Computed properties of Ru2CoNi2Si10 (R3m)

The starting structure is that of NiSi2 (Fm-3m), with 1/5 of the Ni replaced by Co and 2/5 of the Ni replaced by Ru in one ordered arrangement.

Method
r2SCAN: meta-GGA DFT (VASP), gave the structure
PBEsol: plane-wave DFT (VASP), relaxed for itself
MACE-MPA-0: machine-learned potential, relaxed for itself

Computing times, on virtual CPUs of a shared Intel Xeon server
Method | k-points | One run
r2SCAN (VASP) | 10×10×10 | 6.9 min on 16 CPUs
PBEsol (VASP) | 10×10×10 | 2.5 min on 12 CPUs
SCAN (VASP) | 10×10×10 | 14 min on 8 CPUs
MACE-MPA-0 | n/a | 1 s on 1 CPU
One run is the wall time to compute the 15-atom cell from scratch, at fixed geometry with those k-points, plus any analysis of its bands, orbitals and charges, which differs between methods.

A machine-learned potential finds that this structure, once disturbed, distorts and gains at least 22 meV per atom. The properties listed below are for a state with no moment on Co or Ni. The density of states is a broadened average over interpolated bands, and can be 20% or more from the value at the Fermi level itself.

Properties
Formation energy (eV/atom): r2SCAN gives −0.349, PBEsol gives −0.447, MACE-MPA-0 gives −0.369
Volume per atom (Å³): r2SCAN gives 13.58, PBEsol gives 13.58, MACE-MPA-0 gives 14.03
Bulk modulus (GPa): MACE-MPA-0 gives 161
Density of states within 0.4 eV of E_F (states/eV per atom): r2SCAN gives 0.31, PBEsol gives 0.34

It has no band gap in r2SCAN.

Stability
At 0 K, MACE-MPA-0 finds it unstable, with imaginary vibration in a supercell of 60 atoms (down to 70i cm⁻¹).

Structure
data_Ru2CoNi2Si10
_symmetry_space_group_name_H-M 'R3m'
_symmetry_Int_Tables_number 160
_cell_length_a 3.817
_cell_length_b 3.817
_cell_length_c 48.431
_cell_angle_alpha 90
_cell_angle_beta 90
_cell_angle_gamma 120
loop_
_atom_site_label
_atom_site_fract_x
_atom_site_fract_y
_atom_site_fract_z
Si1 0 0 0.6445
Si2 0 0 0.9476
Si3 0 0 0.2504
Si4 0 0 0.5512
Si5 0 0 0.8519
Si6 0 0 0.1539
Si7 0 0 0.4479
Si8 0 0 0.7505
Si9 0 0 0.0498
Si10 0 0 0.3522
Co1 0 0 0.5977
Ni1 0 0 0.2019
Ni2 0 0 0.4002
Ru1 0 0 0.9992
Ru2 0 0 0.8013